Crystal record: Ti2AlSi (P63/mmc)

The starting structure is that of Ti2AlC (P6_3/mmc), with C replaced by Si.

How was it computed?
The geometry is from PBEsol (420 eV cutoff) under symmetry constraints. Single-point runs followed with r2SCAN.

Computing times, on virtual CPUs of a shared Intel Xeon (Granite Rapids) server
Method | k-points | One run
PBEsol | 12×12×3 | 39 s on 1 CPU
r2SCAN | 12×12×3 | 1.8 min on 1 CPU
One run is the wall time to compute the 8-atom cell from scratch, at fixed geometry with those k-points, plus any analysis of its bands, orbitals and charges, which differs between methods.

A machine-learned potential finds that this structure, once disturbed, distorts and gains at least 196 meV per atom. The density of states is a broadened average over interpolated bands, and can be 20% or more from the value at the Fermi level itself.

Where are the atoms?
The crystal is hexagonal (P63/mmc). Its primitive cell in POSCAR format:
Ti2AlSi
1.0
3.3273 0 0
-1.6636 2.8815 0
0 0 14.1921
Al Si Ti
2 2 4
Direct
0.3333 0.6667 0.75
0.6667 0.3333 0.25
0 0 0
0 0 0.5
0.3333 0.6667 0.1071
0.6667 0.3333 0.6071
0.6667 0.3333 0.8929
0.3333 0.6667 0.3929

What does the calculation predict?
Method | Formation energy (eV/atom) | Volume per atom (Å³) | Density of states at E_F (states/eV per atom) | Highest phonon at Γ (cm⁻¹)
PBEsol | −0.245 | 17.01 | 0.61 | 436
r2SCAN | n/a | n/a | 0.51 | n/a

It has no band gap in PBEsol, and the states at the Fermi level are mainly Ti d. The machine-learned potential MACE-MPA-0 has no result, as it relaxes the parent to another structure.

What is known of its stability?
At 0 K, PBEsol finds no imaginary vibration at the zone centre.